Relaxed structures: TiNb2CN2

A uniaxial stress strained TiNb2CN2 along [001]. Positive strain is tensile. Indices refer to the conventional cell of the ordered crystal (Imm2). The atoms and the rest of the lattice relaxed, so that the only stress is the imposed one.

TiNb2CN2 (Imm2), +0.75% uniaxial strain along [001], relaxed in PBEsol (VASP):
{"group": "Imm2", "cell": {"a": 3.057, "b": 4.333, "c": 9.369}, "sites": [["C", "2a", 0, 0, 0.3401], ["N", "2a", 0, 0, 0.0019], ["N", "2a", 0, 0, 0.6585], ["Nb", "2b", 0, 0.5, 0.3316], ["Nb", "2b", 0, 0.5, 0.6747], ["Ti", "2b", 0, 0.5, 0.9932]]}

TiNb2CN2 (Imm2), +1.5% uniaxial strain along [001], relaxed in PBEsol (VASP):
{"group": "Imm2", "cell": {"a": 3.048, "b": 4.328, "c": 9.439}, "sites": [["C", "2a", 0, 0, 0.3402], ["N", "2a", 0, 0, 0.0022], ["N", "2a", 0, 0, 0.6583], ["Nb", "2b", 0, 0.5, 0.3316], ["Nb", "2b", 0, 0.5, 0.6751], ["Ti", "2b", 0, 0.5, 0.9927]]}

TiNb2CN2 (Imm2), +2.25% uniaxial strain along [001], relaxed in PBEsol (VASP):
{"group": "Imm2", "cell": {"a": 3.039, "b": 4.322, "c": 9.509}, "sites": [["C", "2a", 0, 0, 0.3402], ["N", "2a", 0, 0, 0.0024], ["N", "2a", 0, 0, 0.6582], ["Nb", "2b", 0, 0.5, 0.3315], ["Nb", "2b", 0, 0.5, 0.6755], ["Ti", "2b", 0, 0.5, 0.9922]]}

TiNb2CN2 (Imm2), +2.25% uniaxial strain along [001], other dimensions held, relaxed in PBEsol (VASP):
{"group": "Imm2", "cell": {"a": 3.066, "b": 4.338, "c": 9.509}, "sites": [["C", "2a", 0, 0, 0.34], ["N", "2a", 0, 0, 0.0024], ["N", "2a", 0, 0, 0.6586], ["Nb", "2b", 0, 0.5, 0.3316], ["Nb", "2b", 0, 0.5, 0.6756], ["Ti", "2b", 0, 0.5, 0.9919]]}
